Relaxed structures from a DFT study of C on O's site in GeO2 (P3121)

They can include metastable forms and reference structures, such as a clean host or a free molecule. Learned potentials proposed many of the starting structures, and made any amorphous part.

A periodic cell (CGe24O47, charge +1, net moment 1 μB), relaxed in HSE06:
72
Lattice="-4.9875 -8.6387 0 -9.9751 0 0 0 0 -11.3487" pbc="T T T"
Ge -5.952 -2.061 -11.277
O -9.353 -4.686 -10.886
O -4.058 -4.719 -10.898
O -1.725 -0.355 -10.894
O -6.623 -0.58 -10.689
O -8.803 -7.309 -10.073
O -13.694 -7.375 -10.007
O -11.327 -2.96 -10.01
Ge -5.011 -3.837 -9.764
Ge -7.733 -8.567 -9.561
Ge -10.319 -4.273 -9.484
Ge -7.689 -0.021 -9.428
O -7.463 -5.167 -9.127
O -11.302 -5.606 -8.961
O -3.745 -1.21 -8.96
C -6.326 -5.255 -8.879
O -8.733 -1.314 -8.932
O -6.691 -8.126 -8.213
O -4.173 -3.743 -8.231
O -11.699 -8.207 -8.063
O -9.398 -3.835 -8.063
Ge -11.09 -6.653 -7.584
Ge -3.565 -2.249 -7.566
Ge -8.663 -2.353 -7.54
Ge -6.043 -6.755 -7.415
O -9.427 -6.829 -7.097
O -6.992 -2.646 -7.104
O -4.402 -6.973 -6.991
O -1.942 -2.48 -7.033
O -11.906 -6.019 -6.179
O -4.495 -1.676 -6.227
O -6.954 -6.03 -6.144
O -9.428 -1.653 -6.146
Ge -8.636 -6.217 -5.672
Ge -6.133 -1.969 -5.729
Ge -13.517 -6.282 -5.609
Ge -1.097 -1.878 -5.629
O -4.245 -4.758 -5.18
O -6.776 -0.442 -5.22
O -1.697 -0.314 -5.162
O -9.2 -4.667 -5.147
O -13.682 -7.348 -4.25
O -8.784 -7.309 -4.331
O -11.22 -2.959 -4.28
O -6.237 -3.014 -4.342
Ge -7.709 -8.562 -3.795
Ge -10.192 -4.265 -3.764
Ge -5.212 -4.304 -3.798
Ge -7.676 -0.045 -3.785
O -11.245 -5.57 -3.293
O -3.7 -1.283 -3.348
O -6.248 -5.576 -3.235
O -8.646 -1.351 -3.194
O -11.609 -8.256 -2.47
O -4.198 -3.869 -2.452
O -6.749 -8.16 -2.403
O -9.195 -3.91 -2.38
Ge -11.051 -6.692 -1.977
Ge -3.548 -2.333 -1.975
Ge -6.12 -6.635 -1.86
Ge -8.542 -2.404 -1.81
O -9.392 -6.856 -1.494
O -4.478 -6.898 -1.362
O -1.918 -2.567 -1.431
O -6.941 -2.749 -1.193
O -4.406 -1.645 -0.613
O -11.872 -6.157 -0.538
O -6.972 -5.984 -0.472
O -9.418 -1.707 -0.476
Ge -8.662 -6.196 -0.068
Ge -13.515 -6.31 -0.028
Ge -1.11 -1.909 -0.037

A periodic cell (CGe24O47), relaxed in HSE06:
72
Lattice="-4.9875 -8.6387 0 -9.9751 0 0 0 0 -11.3487" pbc="T T T"
Ge -5.93 -2.122 -11.206
O -9.422 -4.696 -10.924
O -3.983 -4.679 -10.902
O -1.715 -0.346 -10.88
O -6.635 -0.605 -10.695
O -8.824 -7.338 -10.098
O -13.688 -7.37 -10.016
O -11.311 -2.947 -9.991
Ge -5.088 -3.959 -9.745
Ge -7.719 -8.549 -9.534
Ge -10.313 -4.276 -9.479
Ge -7.684 -0.024 -9.443
O -7.521 -5.144 -9.169
O -3.741 -1.205 -8.973
O -11.3 -5.605 -8.948
C -6.349 -5.252 -8.932
O -8.739 -1.306 -8.931
O -6.718 -8.115 -8.178
O -4.193 -3.742 -8.233
O -11.703 -8.208 -8.07
O -9.425 -3.825 -8.044
Ge -11.099 -6.657 -7.571
Ge -3.574 -2.257 -7.595
Ge -6.044 -6.638 -7.532
Ge -8.666 -2.349 -7.544
O -9.446 -6.849 -7.076
O -6.998 -2.642 -7.103
O -4.435 -7.002 -6.983
O -1.958 -2.492 -7.024
O -11.931 -6.03 -6.174
O -4.497 -1.668 -6.247
O -6.936 -6.062 -6.137
O -9.431 -1.658 -6.146
Ge -8.602 -6.232 -5.683
Ge -6.128 -1.965 -5.739
Ge -13.555 -6.303 -5.632
Ge -1.103 -1.88 -5.635
O -4.241 -4.762 -5.174
O -6.784 -0.443 -5.229
O -9.188 -4.686 -5.148
O -1.691 -0.327 -5.138
O -8.782 -7.316 -4.328
O -11.202 -2.966 -4.285
O -6.226 -3.006 -4.348
O -13.674 -7.339 -4.238
Ge -7.707 -8.566 -3.787
Ge -10.17 -4.267 -3.768
Ge -5.207 -4.301 -3.8
Ge -7.666 -0.036 -3.786
O -11.229 -5.557 -3.274
O -3.688 -1.294 -3.34
O -6.249 -5.567 -3.233
O -8.633 -1.334 -3.176
O -11.564 -8.253 -2.5
O -4.2 -3.866 -2.45
O -6.743 -8.153 -2.398
O -9.167 -3.897 -2.394
Ge -11.019 -6.697 -1.975
Ge -6.12 -6.625 -1.856
Ge -3.566 -2.328 -1.948
Ge -8.516 -2.398 -1.796
O -9.36 -6.839 -1.494
O -4.477 -6.877 -1.356
O -1.929 -2.565 -1.414
O -6.926 -2.741 -1.182
O -4.431 -1.62 -0.618
O -11.859 -6.196 -0.54
O -6.964 -5.967 -0.472
O -9.425 -1.708 -0.479
Ge -13.505 -6.284 -0.025
Ge -8.649 -6.186 -0.044
Ge -1.115 -1.903 -0.024

A periodic cell (CGe24O47, charge -1, net moment 1 μB), relaxed in HSE06:
72
Lattice="-4.9875 -8.6387 0 -9.9751 0 0 0 0 -11.3487" pbc="T T T"
Ge -1.113 -1.888 -11.342
Ge -8.485 -6.101 -11.197
Ge -5.928 -2.18 -11.153
O -9.493 -4.662 -10.961
O -4.009 -4.672 -10.923
O -1.712 -0.345 -10.83
O -6.644 -0.648 -10.678
O -8.944 -7.504 -10.217
O -13.684 -7.376 -10.05
O -11.291 -2.913 -9.944
Ge -5.184 -4.084 -9.724
Ge -7.784 -8.572 -9.514
O -7.637 -5.465 -9.499
Ge -10.285 -4.255 -9.474
Ge -7.69 -0.018 -9.457
C -6.409 -5.382 -9.073
O -3.774 -1.269 -8.972
O -11.289 -5.564 -8.92
O -8.763 -1.275 -8.909
O -4.214 -3.826 -8.25
O -11.725 -8.187 -8.075
O -6.839 -8.121 -8.123
O -9.352 -3.83 -8.055
Ge -11.115 -6.641 -7.57
Ge -6.132 -6.584 -7.611
Ge -3.597 -2.343 -7.619
Ge -8.662 -2.332 -7.537
O -6.997 -2.577 -7.078
O -4.517 -6.963 -7.019
O -9.478 -6.863 -7.044
O -1.973 -2.554 -7.04
O -11.976 -6.023 -6.191
O -4.476 -1.734 -6.239
O -6.96 -6.055 -6.139
O -9.46 -1.669 -6.143
Ge -3.638 -6.296 -5.678
Ge -8.61 -6.231 -5.67
Ge -6.112 -1.942 -5.711
Ge -1.14 -1.898 -5.658
O -4.243 -4.736 -5.195
O -6.709 -0.401 -5.184
O -1.748 -0.354 -5.163
O -9.214 -4.685 -5.148
O -13.655 -7.321 -4.268
O -8.78 -7.309 -4.305
O -11.22 -2.959 -4.286
O -6.233 -2.997 -4.329
Ge -7.714 -8.575 -3.781
Ge -5.2 -4.296 -3.81
Ge -10.167 -4.24 -3.755
Ge -12.571 -8.579 -3.744
O -6.21 -5.599 -3.284
O -3.703 -1.284 -3.299
O -11.187 -5.523 -3.2
O -8.56 -1.234 -3.134
O -11.463 -8.166 -2.476
O -4.187 -3.868 -2.462
O -6.69 -8.181 -2.433
O -9.134 -3.811 -2.433
Ge -10.886 -6.631 -1.872
Ge -6.077 -6.646 -1.893
Ge -3.57 -2.336 -1.915
Ge -8.493 -2.337 -1.785
O -4.419 -6.89 -1.413
O -9.237 -6.689 -1.399
O -1.928 -2.557 -1.385
O -6.924 -2.736 -1.165
O -4.438 -1.657 -0.583
O -11.841 -6.177 -0.495
O -6.859 -5.952 -0.521
O -9.431 -1.671 -0.476
Ge -13.506 -6.27 -0.047

A periodic cell (CGe24O47, charge -2), relaxed in HSE06:
72
Lattice="-4.9875 -8.6387 0 -9.9751 0 0 0 0 -11.3487" pbc="T T T"
O -4.082 -4.663 -10.859
O -6.731 -0.403 -10.864
O -1.632 -0.475 -10.752
O -9.077 -4.775 -10.633
Ge -7.769 -5.95 -10.42
O -11.264 -3.104 -10.06
O -8.643 -7.436 -10.016
O -13.674 -7.297 -10.043
O -6.142 -2.954 -10.02
Ge -12.712 -8.622 -9.505
Ge -5.237 -4.395 -9.53
Ge -10.231 -4.344 -9.433
Ge -2.699 -0.106 -9.412
C -6.467 -5.685 -9.14
O -3.761 -1.406 -8.98
O -8.765 -1.277 -8.963
O -11.292 -5.619 -8.922
O -11.732 -8.244 -8.107
O -4.256 -3.975 -8.108
O -6.788 -8.386 -7.958
O -9.412 -3.817 -7.983
Ge -6.216 -6.729 -7.666
Ge -11.153 -6.696 -7.568
Ge -3.677 -2.44 -7.582
Ge -8.711 -2.298 -7.549
O -9.497 -6.872 -7.084
O -4.549 -6.928 -7.108
O -7.084 -2.586 -7.021
O -2.059 -2.612 -6.974
O -4.563 -1.724 -6.256
O -12.031 -6.083 -6.202
O -9.561 -1.606 -6.199
O -6.96 -6.17 -6.145
Ge -8.617 -6.273 -5.696
Ge -3.721 -6.296 -5.73
Ge -6.183 -1.934 -5.685
Ge -1.205 -1.907 -5.623
O -9.219 -4.728 -5.17
O -4.268 -4.731 -5.19
O -6.785 -0.395 -5.165
O -1.804 -0.396 -5.044
O -13.822 -7.35 -4.35
O -8.865 -7.367 -4.372
O -11.234 -3.034 -4.298
O -6.271 -3.009 -4.317
Ge -12.755 -8.596 -3.776
Ge -10.227 -4.362 -3.782
Ge -5.243 -4.317 -3.808
Ge -7.804 -8.549 -3.688
O -11.235 -5.65 -3.26
O -6.25 -5.625 -3.3
O -8.76 -1.311 -3.299
O -3.769 -1.307 -3.286
O -11.819 -8.203 -2.4
O -6.718 -8.173 -2.382
O -9.2 -3.904 -2.449
O -4.239 -3.889 -2.45
Ge -10.869 -6.775 -1.894
Ge -8.573 -2.38 -1.937
Ge -3.608 -2.36 -1.918
Ge -6.17 -6.608 -1.85
O -9.281 -7.132 -1.586
O -4.514 -6.875 -1.361
O -6.923 -2.556 -1.425
O -1.956 -2.57 -1.428
O -11.863 -6.059 -0.59
O -6.982 -5.727 -0.63
O -9.423 -1.779 -0.536
O -4.429 -1.692 -0.55
Ge -13.5 -6.216 -0.076
Ge -11.069 -1.991 -0.03
Ge -6.069 -1.916 -0.039

A periodic cell (CGe24O47, charge +4), relaxed in HSE06:
72
Lattice="-4.9875 -8.6387 0 -9.9751 0 0 0 0 -11.3487" pbc="T T T"
Ge -11.08 -2.034 -11.251
Ge -8.704 -6.356 -11.193
O -11.971 -8.606 -11.002
O -4.213 -4.003 -11.036
O -1.738 -0.476 -10.797
O -9.251 -4.799 -10.709
O -6.192 -2.214 -10.07
O -11.277 -3.082 -9.883
O -8.767 -7.473 -9.836
O -4.127 -7.122 -9.677
Ge -4.747 -3.054 -9.718
Ge -7.117 -0.785 -9.463
C -5.089 -6.616 -9.41
Ge -10.286 -4.42 -9.362
Ge -2.725 -0.13 -9.43
O -11.293 -5.782 -8.991
O -3.665 -1.643 -9.01
O -8.63 -1.452 -8.947
O -4.479 -3.84 -8.186
O -11.48 -8.521 -8.128
O -9.337 -4.012 -7.955
O -1.832 -0.028 -7.949
Ge -11.133 -6.88 -7.658
Ge -8.636 -2.489 -7.534
Ge -3.637 -2.543 -7.359
O -9.508 -6.997 -7.047
O -7 -2.667 -6.955
O -2.034 -2.851 -6.856
Ge -6.237 -7.701 -6.653
O -4.561 -7.376 -6.681
O -12.044 -6.205 -6.326
O -9.508 -1.7 -6.236
O -4.505 -1.621 -6.205
O -7.038 -6.282 -6.124
Ge -8.74 -6.281 -5.691
Ge -6.14 -1.919 -5.651
Ge -13.573 -6.405 -5.584
Ge -11.059 -2.088 -5.616
O -1.659 -0.354 -5.284
O -4.245 -4.823 -5.171
O -9.206 -4.694 -5.182
O -6.768 -0.407 -5.068
O -8.829 -7.355 -4.291
O -11.17 -2.987 -4.155
O -6.086 -2.913 -4.21
O -13.59 -7.226 -4.03
Ge -7.704 -8.562 -3.836
Ge -10.166 -4.369 -3.771
Ge -5.254 -4.364 -3.837
Ge -7.784 -0.072 -3.713
O -3.511 -1.428 -3.509
O -11.139 -5.764 -3.392
O -6.367 -5.521 -3.223
O -8.882 -1.307 -3.237
O -6.684 -8.194 -2.485
O -9.214 -4.014 -2.359
O -4.151 -3.916 -2.366
O -11.699 -8.298 -2.25
Ge -3.555 -2.207 -1.97
Ge -11.144 -6.572 -1.864
Ge -6.253 -6.624 -1.865
Ge -8.698 -2.431 -1.894
O -6.994 -2.38 -1.515
O -4.599 -6.537 -1.305
O -2.071 -2.655 -1.241
O -9.667 -7.048 -1.136
Ge -3.752 -5.092 -0.933
O -4.559 -1.287 -0.881
Ge -6.268 -0.941 -0.907
O -12.093 -5.606 -0.778
O -7.111 -6.125 -0.464
O -9.474 -1.815 -0.479

A periodic cell (CGe24O47, charge +4), relaxed in DD-RSH-CAM:
72
Lattice="-4.9875 -8.6387 0 -9.9751 0 0 0 0 -11.3487" pbc="T T T"
Ge -3.671 -6.099 -11.28
O -9.295 -4.324 -10.971
O -6.853 -0.365 -10.938
O -4.006 -4.501 -10.74
O -1.938 -0.499 -10.68
O -13.771 -7.209 -9.98
O -6.068 -2.874 -9.998
O -11.108 -2.672 -9.933
Ge -12.765 -8.536 -9.564
O -7.104 -6.06 -9.62
Ge -10.169 -4.161 -9.512
Ge -4.582 -3.53 -9.465
Ge -2.197 -1.324 -9.188
O -11.208 -5.429 -9.07
O -8.765 -1.181 -8.979
O -3.644 -2.142 -8.946
C -6.634 -6.565 -8.755
O -11.722 -8.083 -8.278
O -9.191 -3.782 -8.18
O -4.493 -4.317 -7.925
O -1.728 -0.507 -7.781
Ge -11.231 -6.547 -7.744
Ge -8.606 -2.255 -7.651
O -7.027 -2.464 -7.062
O -9.694 -6.754 -7.037
Ge -6.329 -7.828 -6.737
O -4.689 -7.39 -6.713
Ge -3.78 -3.453 -6.624
O -2.108 -3.067 -6.611
O -12.294 -5.908 -6.538
O -9.595 -1.717 -6.337
O -7.189 -6.478 -6.164
O -4.532 -2.028 -6.072
Ge -3.708 -6.42 -5.709
Ge -6.204 -1.927 -5.671
Ge -8.822 -6.346 -5.637
Ge -11.09 -2.061 -5.621
O -4.239 -4.703 -5.326
O -6.675 -0.365 -5.169
O -1.702 -0.378 -5.25
O -9.203 -4.796 -5.003
O -6.372 -3.059 -4.362
O -8.914 -7.478 -4.337
O -13.535 -7.2 -4.208
O -10.953 -2.817 -4.088
Ge -5.268 -4.253 -3.869
Ge -12.596 -8.582 -3.794
Ge -7.739 -8.58 -3.785
Ge -10.216 -4.311 -3.717
O -6.017 -5.742 -3.553
O -3.522 -1.395 -3.372
O -8.602 -1.291 -3.369
O -11.335 -5.488 -3.236
O -4.264 -3.853 -2.554
O -6.76 -8.082 -2.468
O -11.661 -8.178 -2.42
O -9.165 -3.896 -2.278
Ge -6.11 -6.541 -2.021
Ge -3.647 -2.367 -1.956
Ge -11.237 -6.606 -1.904
Ge -8.568 -2.196 -1.938
O -9.568 -6.57 -1.464
O -2.058 -2.652 -1.33
O -7.067 -2.611 -1.279
O -4.635 -6.727 -1.213
O -7.087 -5.532 -1.016
Ge -8.733 -5.185 -0.969
O -4.552 -1.657 -0.689
O -9.556 -1.473 -0.742
O -12.056 -5.985 -0.555
Ge -1.15 -1.766 -0.212
Ge -6.134 -1.847 -0.037

A periodic cell (CGe24O47, charge +3, net moment 1 μB), relaxed in DD-RSH-CAM:
72
Lattice="-4.9875 -8.6387 0 -9.9751 0 0 0 0 -11.3487" pbc="T T T"
Ge -6.186 -1.929 -11.296
O -9.402 -4.317 -10.956
O -4.358 -4.748 -10.806
O -6.812 -0.409 -10.838
O -1.877 -0.378 -10.762
O -13.785 -7.289 -9.978
O -6.258 -2.956 -9.894
O -11.14 -2.565 -9.892
O -7.385 -6.185 -9.562
Ge -12.699 -8.522 -9.465
Ge -10.213 -4.065 -9.457
Ge -5.231 -4.233 -9.446
Ge -2.041 -1.038 -9.178
C -6.45 -5.883 -8.979
O -11.197 -5.364 -8.971
O -3.581 -1.597 -8.754
O -8.684 -1.153 -8.847
O -11.645 -7.998 -8.227
O -9.148 -3.736 -8.181
O -4.346 -4.072 -7.992
O -1.387 -0.068 -7.942
Ge -11.078 -6.498 -7.65
Ge -8.537 -2.254 -7.54
Ge -5.997 -7.147 -7.345
Ge -3.653 -2.627 -7.345
O -9.459 -6.741 -7.138
O -4.36 -7.029 -6.972
O -6.946 -2.566 -7.01
O -1.973 -2.723 -6.938
O -11.931 -5.941 -6.263
O -6.969 -6.364 -6.202
O -9.473 -1.733 -6.198
O -4.469 -1.892 -6.061
Ge -8.619 -6.408 -5.684
Ge -13.494 -6.277 -5.649
Ge -11.052 -2.023 -5.612
Ge -6.117 -2.03 -5.601
O -4.203 -4.782 -5.168
O -6.668 -0.482 -5.13
O -1.753 -0.549 -5.058
O -9.067 -4.877 -5.019
O -8.821 -7.514 -4.394
O -13.609 -7.349 -4.314
O -6.277 -3.133 -4.298
O -11.04 -3.056 -4.232
Ge -10.193 -4.46 -3.814
Ge -5.228 -4.41 -3.833
Ge -7.686 -0.055 -3.831
Ge -2.816 -0.111 -3.769
O -6.183 -5.779 -3.443
O -8.652 -1.421 -3.376
O -11.291 -5.651 -3.31
O -3.799 -1.406 -3.235
O -11.801 -8.267 -2.404
O -6.946 -8.202 -2.368
O -4.329 -3.986 -2.424
O -9.212 -4.001 -2.288
Ge -6.286 -6.663 -1.981
Ge -11.313 -6.703 -1.933
Ge -3.759 -2.465 -1.889
Ge -8.606 -2.301 -1.932
O -9.693 -6.658 -1.35
O -2.127 -2.665 -1.318
O -4.793 -6.973 -1.222
O -7.114 -2.66 -1.214
O -7.216 -5.666 -0.897
Ge -8.855 -5.249 -0.924
O -12.217 -6.014 -0.661
O -9.596 -1.574 -0.745
O -4.586 -1.822 -0.53
Ge -1.218 -1.748 -0.235
Ge -3.797 -6.28 -0.022

A periodic cell (CGe24O47, charge +2), relaxed in DD-RSH-CAM:
72
Lattice="-4.9875 -8.6387 0 -9.9751 0 0 0 0 -11.3487" pbc="T T T"
Ge -6.178 -1.921 -11.279
O -9.443 -4.276 -10.982
O -4.362 -4.696 -10.81
O -6.807 -0.389 -10.847
O -1.872 -0.39 -10.776
O -13.766 -7.259 -9.985
O -6.266 -2.935 -9.897
O -11.145 -2.559 -9.877
O -7.483 -6.208 -9.59
Ge -12.69 -8.497 -9.474
Ge -10.212 -4.056 -9.453
Ge -5.367 -4.335 -9.447
Ge -2.055 -0.976 -9.166
C -6.505 -5.912 -8.999
O -11.169 -5.371 -8.961
O -8.678 -1.127 -8.855
O -3.586 -1.571 -8.767
O -11.627 -7.995 -8.234
O -9.142 -3.715 -8.188
O -4.38 -4.069 -8.035
O -1.376 -0.082 -7.909
Ge -11.063 -6.501 -7.634
Ge -6.012 -7.058 -7.47
Ge -8.546 -2.229 -7.547
Ge -3.672 -2.65 -7.397
O -9.456 -6.753 -7.101
O -4.375 -7.063 -6.972
O -6.96 -2.541 -7.007
O -1.999 -2.766 -6.937
O -11.941 -5.958 -6.26
O -9.492 -1.75 -6.199
O -6.929 -6.447 -6.142
O -4.467 -1.901 -6.093
Ge -8.57 -6.43 -5.67
Ge -13.52 -6.305 -5.676
Ge -11.079 -2.044 -5.629
Ge -6.104 -2.028 -5.61
O -4.19 -4.795 -5.17
O -6.647 -0.484 -5.113
O -9.029 -4.894 -5.006
O -1.764 -0.589 -5.03
O -8.825 -7.522 -4.367
O -13.591 -7.346 -4.305
O -6.262 -3.138 -4.31
O -11.025 -3.08 -4.246
Ge -10.162 -4.469 -3.815
Ge -5.216 -4.417 -3.844
Ge -2.814 -0.118 -3.755
Ge -7.671 -0.049 -3.821
O -6.167 -5.784 -3.448
O -8.636 -1.416 -3.366
O -11.255 -5.659 -3.296
O -3.795 -1.414 -3.22
O -11.784 -8.26 -2.394
O -6.939 -8.197 -2.359
O -4.33 -3.99 -2.426
O -9.197 -4.004 -2.285
Ge -6.271 -6.66 -1.981
Ge -11.302 -6.697 -1.912
Ge -3.76 -2.474 -1.875
Ge -8.602 -2.305 -1.925
O -9.687 -6.657 -1.309
O -2.13 -2.684 -1.306
O -4.779 -6.953 -1.217
O -7.104 -2.639 -1.215
O -7.198 -5.629 -0.929
Ge -8.84 -5.249 -0.892
O -9.606 -1.576 -0.753
O -12.219 -5.99 -0.662
O -4.589 -1.79 -0.542
Ge -1.215 -1.782 -0.211
Ge -3.806 -6.221 -0.011

A periodic cell (CGe24O47, charge +1, net moment 1 μB), relaxed in DD-RSH-CAM:
72
Lattice="-4.9875 -8.6387 0 -9.9751 0 0 0 0 -11.3487" pbc="T T T"
Ge -5.96 -2.075 -11.288
O -4.088 -4.782 -10.864
O -9.354 -4.738 -10.864
O -1.722 -0.405 -10.859
O -6.607 -0.636 -10.638
O -13.631 -7.402 -10.054
O -8.75 -7.329 -10.106
O -11.287 -2.99 -10.039
Ge -5.002 -3.851 -9.772
Ge -7.708 -8.565 -9.555
Ge -10.294 -4.275 -9.491
Ge -7.661 -0.02 -9.428
O -7.429 -5.189 -9.154
O -11.255 -5.575 -8.922
C -6.324 -5.243 -8.865
O -8.703 -1.266 -8.887
O -3.697 -1.175 -8.921
O -6.681 -8.064 -8.252
O -4.176 -3.69 -8.269
O -11.698 -8.155 -8.091
O -9.347 -3.794 -8.13
Ge -11.098 -6.635 -7.577
Ge -3.576 -2.236 -7.57
Ge -8.664 -2.335 -7.548
Ge -6.065 -6.74 -7.401
O -9.47 -6.804 -7.056
O -7.031 -2.628 -7.069
O -4.452 -6.946 -6.953
O -1.99 -2.473 -6.996
O -4.541 -1.707 -6.264
O -7.001 -6.054 -6.16
O -11.954 -6.043 -6.206
O -9.477 -1.69 -6.184
Ge -8.651 -6.231 -5.66
Ge -6.144 -1.987 -5.726
Ge -13.53 -6.305 -5.605
Ge -1.112 -1.892 -5.634
O -6.777 -0.492 -5.19
O -4.235 -4.809 -5.137
O -9.212 -4.713 -5.115
O -1.695 -0.354 -5.136
O -8.744 -7.333 -4.354
O -6.191 -3.045 -4.376
O -13.642 -7.384 -4.28
O -11.174 -2.966 -4.301
Ge -7.691 -8.565 -3.799
Ge -10.181 -4.257 -3.763
Ge -5.189 -4.307 -3.795
Ge -7.649 -0.047 -3.78
O -11.209 -5.54 -3.269
O -3.66 -1.261 -3.32
O -6.205 -5.553 -3.208
O -8.586 -1.328 -3.151
O -11.596 -8.197 -2.507
O -4.196 -3.824 -2.479
O -6.756 -8.113 -2.433
O -9.199 -3.862 -2.408
Ge -11.058 -6.664 -1.979
Ge -3.557 -2.317 -1.976
Ge -6.134 -6.621 -1.866
Ge -8.55 -2.394 -1.805
O -9.436 -6.83 -1.462
O -1.96 -2.538 -1.402
O -4.525 -6.884 -1.335
O -6.986 -2.729 -1.156
O -11.926 -6.146 -0.589
O -4.446 -1.676 -0.643
O -7.01 -5.993 -0.514
O -9.459 -1.738 -0.501
Ge -8.662 -6.211 -0.068
Ge -13.531 -6.328 -0.042
Ge -1.119 -1.926 -0.034

A periodic cell (CGe24O47), relaxed in DD-RSH-CAM:
72
Lattice="-4.9875 -8.6387 0 -9.9751 0 0 0 0 -11.3487" pbc="T T T"
Ge -5.941 -2.142 -11.216
O -9.424 -4.74 -10.901
O -4.015 -4.741 -10.883
O -1.712 -0.394 -10.841
O -6.619 -0.665 -10.643
O -13.625 -7.399 -10.066
O -8.775 -7.362 -10.137
O -11.272 -2.976 -10.015
Ge -5.078 -3.985 -9.746
Ge -7.699 -8.546 -9.528
Ge -10.288 -4.278 -9.483
Ge -7.658 -0.025 -9.444
O -7.5 -5.178 -9.2
O -11.252 -5.577 -8.911
C -6.35 -5.238 -8.916
O -8.71 -1.261 -8.887
O -3.695 -1.171 -8.931
O -4.183 -3.7 -8.278
O -6.713 -8.059 -8.211
O -11.702 -8.159 -8.099
O -9.378 -3.787 -8.104
Ge -11.108 -6.642 -7.568
Ge -8.67 -2.332 -7.55
Ge -3.586 -2.25 -7.601
Ge -6.064 -6.617 -7.525
O -7.039 -2.623 -7.069
O -4.486 -6.969 -6.951
O -9.489 -6.828 -7.035
O -2.005 -2.476 -6.991
O -4.539 -1.704 -6.283
O -11.978 -6.06 -6.206
O -6.984 -6.083 -6.162
O -9.478 -1.692 -6.18
Ge -8.618 -6.245 -5.673
Ge -6.136 -1.986 -5.739
Ge -13.568 -6.327 -5.63
Ge -1.117 -1.894 -5.639
O -6.781 -0.496 -5.199
O -4.23 -4.815 -5.133
O -9.199 -4.731 -5.117
O -1.689 -0.371 -5.105
O -8.738 -7.336 -4.351
O -6.179 -3.036 -4.381
O -13.638 -7.38 -4.274
O -11.162 -2.977 -4.312
Ge -7.688 -8.565 -3.784
Ge -10.16 -4.259 -3.769
Ge -5.183 -4.303 -3.799
Ge -7.636 -0.036 -3.783
O -11.192 -5.527 -3.251
O -3.655 -1.261 -3.301
O -6.203 -5.541 -3.203
O -8.57 -1.308 -3.13
O -11.549 -8.19 -2.539
O -4.193 -3.818 -2.482
O -6.746 -8.103 -2.424
O -9.175 -3.845 -2.422
Ge -11.021 -6.666 -1.976
Ge -6.129 -6.608 -1.859
Ge -3.573 -2.311 -1.948
Ge -8.529 -2.386 -1.79
O -9.398 -6.807 -1.462
O -1.971 -2.53 -1.379
O -4.519 -6.863 -1.332
O -6.975 -2.725 -1.142
O -11.907 -6.181 -0.59
O -4.475 -1.659 -0.644
O -7.001 -5.974 -0.51
O -9.466 -1.736 -0.502
Ge -13.517 -6.303 -0.04
Ge -8.646 -6.193 -0.041
Ge -1.124 -1.918 -0.014

A periodic cell (CGe24O47, charge -1, net moment 1 μB), relaxed in DD-RSH-CAM:
72
Lattice="-4.9875 -8.6387 0 -9.9751 0 0 0 0 -11.3487" pbc="T T T"
Ge -1.117 -1.907 -11.33
Ge -8.474 -6.112 -11.181
Ge -5.937 -2.199 -11.172
O -9.482 -4.705 -10.938
O -4.034 -4.731 -10.904
O -1.7 -0.394 -10.789
O -6.628 -0.711 -10.625
O -8.881 -7.525 -10.242
O -13.619 -7.408 -10.099
O -11.251 -2.945 -9.968
Ge -5.181 -4.111 -9.734
Ge -7.759 -8.575 -9.508
O -7.62 -5.502 -9.525
Ge -10.257 -4.262 -9.48
Ge -7.663 -0.024 -9.457
C -6.419 -5.381 -9.077
O -11.236 -5.542 -8.889
O -8.734 -1.232 -8.868
O -3.727 -1.247 -8.945
O -4.233 -3.784 -8.292
O -11.717 -8.143 -8.109
O -6.835 -8.083 -8.143
O -9.323 -3.788 -8.107
Ge -11.124 -6.629 -7.569
Ge -6.153 -6.57 -7.608
Ge -3.619 -2.338 -7.631
Ge -8.677 -2.313 -7.541
O -4.57 -6.927 -6.989
O -9.524 -6.842 -7
O -7.052 -2.554 -7.035
O -2.033 -2.55 -7.01
O -4.526 -1.764 -6.283
O -12.026 -6.051 -6.231
O -7.007 -6.076 -6.169
O -9.523 -1.695 -6.184
Ge -3.651 -6.315 -5.677
Ge -8.626 -6.243 -5.662
Ge -6.125 -1.959 -5.709
Ge -1.168 -1.917 -5.667
O -4.231 -4.787 -5.153
O -9.22 -4.728 -5.117
O -6.704 -0.45 -5.148
O -1.756 -0.402 -5.134
O -6.186 -3.022 -4.36
O -13.616 -7.354 -4.304
O -8.736 -7.325 -4.325
O -11.189 -2.978 -4.321
Ge -7.694 -8.569 -3.78
Ge -5.175 -4.293 -3.808
Ge -10.155 -4.231 -3.759
Ge -12.54 -8.572 -3.74
O -3.664 -1.249 -3.258
O -6.165 -5.568 -3.248
O -11.145 -5.486 -3.166
O -8.498 -1.195 -3.082
O -11.445 -8.096 -2.514
O -6.687 -8.127 -2.463
O -9.138 -3.75 -2.471
O -4.179 -3.815 -2.493
Ge -10.883 -6.601 -1.865
Ge -6.081 -6.626 -1.893
Ge -3.572 -2.317 -1.915
Ge -8.505 -2.32 -1.783
O -4.454 -6.871 -1.39
O -9.269 -6.667 -1.355
O -1.966 -2.524 -1.349
O -6.971 -2.716 -1.133
O -6.895 -5.964 -0.55
O -4.482 -1.692 -0.612
O -11.88 -6.166 -0.539
O -9.468 -1.703 -0.498
Ge -13.511 -6.287 -0.056
